Relaxed structures: MnFe3Pt2Pd2

In MnFe3Pt2Pd2, every Fe atom was replaced by Co or Ru. Each began in the structure of MnFe3Pt2Pd2, and the atoms and the lattice relaxed within its symmetry.

MnRu3Pt2Pd2 (Pmmm), held on the lattice of MnFe3Pt2Pd2, spin-polarized, relaxed in PBEsol:
{"group": "Pmmm", "cell": {"a": 3.651, "b": 3.875, "c": 7.632}, "sites": [["Mn", "1d", 0.5, 0, 0.5], ["Pd", "1b", 0.5, 0, 0], ["Pd", "1e", 0, 0.5, 0], ["Pt", "2q", 0, 0, 0.2651], ["Ru", "1g", 0, 0.5, 0.5], ["Ru", "2t", 0.5, 0.5, 0.2644]]}
